Relaxed structures: HfZrTi2Si4

A uniaxial stress strained HfZrTi2Si4 along [001]. Positive strain is tensile. Indices refer to the conventional cell of the ordered crystal (Pm). The atoms and the rest of the lattice relaxed, so that the only stress is the imposed one.

HfZrTi2Si4 (Pm), -1.5% uniaxial strain along [001], relaxed in PBE (VASP):
{"group": "Pm", "cell": {"a": 5.175, "b": 3.742, "c": 6.678, "beta": 91.14}, "sites": [["Hf", "1a", 0.63, 0, 0.6766], ["Si", "1a", 0.1363, 0, 0.5512], ["Si", "1a", 0.3512, 0, 0.0348], ["Si", "1b", 0.6492, 0.5, 0.9632], ["Si", "1b", 0.8634, 0.5, 0.4509], ["Ti", "1a", 0.8737, 0, 0.1749], ["Ti", "1b", 0.126, 0.5, 0.8246], ["Zr", "1b", 0.3702, 0.5, 0.3237]]}

HfZrTi2Si4 (Pm), +1.5% uniaxial strain along [001], relaxed in PBE (VASP):
{"group": "Pm", "cell": {"a": 5.15, "b": 3.696, "c": 6.882, "beta": 90.99}, "sites": [["Hf", "1a", 0.6286, 0, 0.6792], ["Si", "1a", 0.1376, 0, 0.5506], ["Si", "1a", 0.3498, 0, 0.0347], ["Si", "1b", 0.6508, 0.5, 0.9633], ["Si", "1b", 0.8619, 0.5, 0.4515], ["Ti", "1a", 0.874, 0, 0.1771], ["Ti", "1b", 0.126, 0.5, 0.8223], ["Zr", "1b", 0.3713, 0.5, 0.3212]]}

HfZrTi2Si4 (Pm), +3% uniaxial strain along [001], relaxed in PBE (VASP):
{"group": "Pm", "cell": {"a": 5.138, "b": 3.674, "c": 6.983, "beta": 90.9}, "sites": [["Hf", "1a", 0.6281, 0, 0.6804], ["Si", "1a", 0.1384, 0, 0.5505], ["Si", "1a", 0.3491, 0, 0.0347], ["Si", "1b", 0.6517, 0.5, 0.9634], ["Si", "1b", 0.861, 0.5, 0.4517], ["Ti", "1a", 0.8741, 0, 0.178], ["Ti", "1b", 0.126, 0.5, 0.8213], ["Zr", "1b", 0.3718, 0.5, 0.3201]]}

HfZrTi2Si4 (Pm), +3% uniaxial strain along [001], other dimensions held, relaxed in PBE (VASP):
{"group": "Pm", "cell": {"a": 5.162, "b": 3.719, "c": 6.983, "beta": 91.1}, "sites": [["Hf", "1a", 0.629, 0, 0.6805], ["Si", "1a", 0.1384, 0, 0.5501], ["Si", "1a", 0.3494, 0, 0.0348], ["Si", "1b", 0.6513, 0.5, 0.9632], ["Si", "1b", 0.8611, 0.5, 0.4522], ["Ti", "1a", 0.8733, 0, 0.1782], ["Ti", "1b", 0.1267, 0.5, 0.8211], ["Zr", "1b", 0.3709, 0.5, 0.32]]}
